Relaxed structures: Sn2GeSi3N8

One point defect at a time was put into Sn2GeSi3N8: N vacancy (site 7 of 8); N vacancy (site 8 of 8). The perfect cell has 28 atoms. Its lattice was held, and the atoms relaxed.

Sn2GeSi3N8 (Pm), relaxed in PBE (VASP):
{"group": "Pm", "cell": {"a": 8.074, "b": 3.117, "c": 8.078, "beta": 118.04}, "sites": [["Ge", "1b", 0.4218, 0.5, 0.186], ["N", "1a", 0.3207, 0, 0.6427], ["N", "1a", 0.3622, 0, 0.042], ["N", "1a", 0.6732, 0, 0.6198], ["N", "1a", 0.9776, 0, 0.3141], ["N", "1b", 0.2863, 0.5, 0.3248], ["N", "1b", 0.683, 0.5, 0.3355], ["N", "1b", 0.718, 0.5, 0.0044], ["N", "1b", 0.9858, 0.5, 0.7141], ["Si", "1a", 0.2261, 0, 0.3987], ["Si", "1b", 0.748, 0.5, 0.5724], ["Si", "1b", 0.8433, 0.5, 0.2463], ["Sn", "1a", 0.1534, 0, 0.766], ["Sn", "1a", 0.6006, 0, 0.8331]]}

A neutral N vacancy (site 7 of 8) in Sn2GeSi3N8 (Pm), 28-atom cell, relaxed in PBE (VASP):
27
Lattice="0 -6.2332 0 8.0768 0 0.1394 -3.9172 3.1166 7.0595" pbc="T T T"
N 2.238 -1.558 0.094
N 3.06 -4.675 0.296
N 5.468 -3.124 0.259
N 5.468 0.008 0.259
Si 4.8 -4.675 0.873
Si 5.478 -1.558 1.238
Si 2.407 -1.558 1.804
Si 2.478 -4.675 1.986
N 6.93 -1.558 2.173
N 1.717 -3.135 2.272
N 4.082 -1.558 2.312
N 1.717 0.018 2.272
N 4.152 -4.675 2.477
Sn -0.326 -3.265 2.825
Sn -0.326 0.148 2.825
Ge 4.313 -1.558 4.179
Ge 4.352 1.558 4.315
N 5.255 -3.094 4.672
N 5.255 -0.022 4.672
N 0.257 -3.098 4.831
N 0.257 -0.019 4.831
N 2.674 -1.558 5.121
N 2.665 1.558 5.15
Si 1.829 -3.115 5.53
Si 1.829 -0.001 5.53
Sn -1.371 -3.073 6.009
Sn -1.371 -0.044 6.009

A neutral N vacancy (site 8 of 8) in Sn2GeSi3N8 (Pm), 28-atom cell, relaxed in PBE (VASP):
27
Lattice="0 -6.2332 0 8.0768 0 0.1394 -3.9172 3.1166 7.0595" pbc="T T T"
N 2.217 -4.655 0.148
N 2.217 -1.578 0.148
N 5.4 -3.117 0.212
Si 5.468 -4.612 1.175
Si 5.468 -1.621 1.175
Si 2.446 -4.664 1.845
Si 2.446 -1.569 1.845
N 6.95 -4.657 2.062
N 6.95 -1.576 2.062
N 4.123 -4.668 2.307
N 4.123 -1.565 2.307
N 1.784 -3.117 2.402
N 1.787 0 2.363
Sn -0.246 0 2.803
Sn -0.233 -3.117 2.929
Ge 4.322 -1.555 4.182
Ge 4.322 1.555 4.182
N 5.278 -3.117 4.59
N 5.275 0 4.601
N 0.237 0 4.803
N 0.247 -3.117 4.988
N 2.69 -1.565 5.166
N 2.69 1.565 5.166
Si 1.831 0 5.529
Si 1.847 -3.117 5.661
Sn -1.477 -3.117 6.043
Sn -1.392 0 5.996
